Relaxed structures: Sc3In2N5

One point defect at a time was put into Sc3In2N5: N vacancy (next to 3 In and 3 Sc); Li interstitial; O interstitial. The perfect cell has 30 atoms. Its lattice was held, and the atoms relaxed.

A neutral N vacancy (next to 3 In and 3 Sc) in Sc3In2N5 (C2/m), 30-atom cell, relaxed in PBEsol (VASP):
29
Lattice="5.3264 -4.8324 0.0314 5.3264 4.8324 0.0314 -3.8334 0 6.8319" pbc="T T T"
Sc 5.317 -1.619 0.033
Sc 5.317 1.619 0.033
Sc 0.076 0 0.109
N 3.859 -3.232 0.599
N 3.859 3.232 0.599
N 3.857 0 0.658
Sc 7.789 0 1.335
Sc 2.469 -1.617 1.394
Sc 2.469 1.617 1.394
N 6.342 -1.617 2.019
N 1.026 0 1.998
N 6.342 1.617 2.019
In 4.863 -3.219 2.742
In 4.876 0 2.732
In 4.863 3.219 2.742
N -1.893 0 3.393
N 3.415 -1.62 3.461
N 3.415 1.62 3.461
In 1.897 -3.29 4.158
In 1.962 0 4.167
In 1.897 3.29 4.158
N 0.483 -1.621 4.853
N 0.483 1.621 4.853
Sc 4.298 -1.712 5.536
Sc -0.938 0 5.509
Sc 4.298 1.712 5.536
N 2.998 0 6.216
N 2.975 -3.24 6.253
N 2.975 3.24 6.253

A neutral Li interstitial in Sc3In2N5 (C2/m), 30-atom cell, relaxed in PBEsol (VASP):
31
Lattice="5.3264 -4.8324 0.0314 5.3264 4.8324 0.0314 -3.8334 0 6.8319" pbc="T T T"
N 3.832 3.204 0.606
N 3.832 -3.263 0.652
N 3.832 0.006 0.652
Sc 2.456 -1.628 1.327
Sc 7.743 -0.044 1.423
Sc 2.417 1.62 1.392
N 6.262 -1.628 2.002
N 1.012 0.008 1.966
N 6.338 1.569 1.998
In 4.953 3.204 2.511
In 4.788 -3.278 2.714
In 4.788 0.022 2.714
N 3.383 -1.628 3.43
N 3.375 1.652 3.46
N 3.375 4.757 3.46
In 1.919 -3.231 4.137
In 1.919 -0.025 4.137
In 1.686 3.204 4.063
Li 3.878 3.204 4.461
N 0.439 -1.628 4.826
N 0.441 1.584 4.847
N 5.767 -0.008 4.879
Sc 4.315 -1.628 5.545
Sc -0.921 0.147 5.613
Sc 4.405 1.43 5.644
N 2.973 3.204 6.202
N 2.949 -3.215 6.25
N 2.949 -0.041 6.25
Sc 1.466 -1.628 6.841
Sc 1.519 1.604 6.824
Sc 1.519 4.805 6.824

A neutral O interstitial in Sc3In2N5 (C2/m), 30-atom cell, relaxed in PBEsol (VASP):
31
Lattice="5.3264 -4.8324 0.0314 5.3264 4.8324 0.0314 -3.8334 0 6.8319" pbc="T T T"
Sc 0.006 0.016 0.101
Sc 5.333 1.595 0.133
N 3.845 -3.243 0.675
N 3.845 0.021 0.675
N 3.933 3.222 0.652
Sc 2.459 -1.611 1.441
Sc 7.796 0.07 1.405
Sc 2.47 1.541 1.374
N 5.87 -1.611 1.948
N 1.047 0.024 2.052
N 6.374 1.587 2.084
O 7.2 -1.611 2.438
In 4.848 3.222 2.788
In 4.816 -3.257 2.85
In 4.816 0.035 2.85
N 3.366 -1.611 3.533
N -1.848 0.031 3.524
N 3.479 1.58 3.555
In 1.96 -3.237 4.188
In 1.96 0.016 4.188
In 2.042 3.222 4.48
N 0.453 -1.611 4.88
N 0.522 1.626 4.932
N 5.848 -0.015 4.964
Sc -0.91 0.017 5.539
Sc 4.419 -1.611 5.567
Sc 4.416 1.594 5.57
N 2.982 -3.207 6.301
N 2.982 -0.014 6.301
N 3.026 3.222 6.376
Sc 1.487 -1.611 6.767
